Computed properties of Zn2SnGeSb4 (I-4)

This crystal was modelled from Zn2SnGeAs4 (I-4) by replacing As by Sb.

r2SCAN: meta-GGA DFT, gave the structure
HSE06: hybrid DFT, relaxed for itself
PBEsol: plane-wave DFT, relaxed for itself

Computing times, on virtual CPUs of a shared AMD EPYC server
Method | k-points | One run
r2SCAN | 9×9×9 | 2.4 min on 2 CPUs
PBEsol | 9×9×9 | 2.8 min on 1 CPU
PBEsol0 | 3×3×3 | 71 s on 1 CPU
HSE06 | 9×9×9 | 87 s on 16 CPUs
One run is the wall time to compute the 8-atom cell from scratch, at fixed geometry with those k-points, plus any analysis of its bands, orbitals and charges, which differs between methods. Semilocal runs correct the energies, forces and stresses of PBEsol0 for a coarse k-mesh, and a single run's time leaves them out.

Spin-orbit coupling is left out of the properties listed below, though the crystal holds Sb.

The crystal is tetragonal (I-4). Its primitive cell in POSCAR format:
Zn2SnGeSb4
1.0
-3.108 3.108 6.2131
3.108 -3.108 6.2131
3.108 3.108 -6.2131
Zn Ge Sb Sn
2 1 4 1
Direct
0 0 0
0.25 0.75 0.5
0.75 0.25 0.5
0.633 0.1058 0.9977
0.8942 0.8919 0.5272
0.1081 0.6353 0.0023
0.3647 0.367 0.4728
0.5 0.5 0

Zn has 4 Sb at 2.63 to 2.65 Å; Sn has 4 Sb at 2.82 Å; Ge has 4 Sb at 2.67 Å.

Property | Method and value
Band gap (eV) | r2SCAN gives 0.14, HSE06 gives 0.46, PBEsol gives 0.00
Formation energy (eV/atom) | r2SCAN gives −0.075, HSE06 gives −0.091, PBEsol gives 0.009
Volume per atom (Å³) | r2SCAN gives 30.01, HSE06 gives 30.18, PBEsol gives 29.54
Harmonic-mean electron mass (m_e) | HSE06 gives 0.027
Harmonic-mean hole mass (m_e) | HSE06 gives 0.07

The r2SCAN gap is so narrow that the bands may be crossed or inverted. The hybrid PBEsol0 in a DFT program disagrees on the band gap, giving 1.20 eV.

At 0 K, r2SCAN finds no imaginary vibration at the zone centre.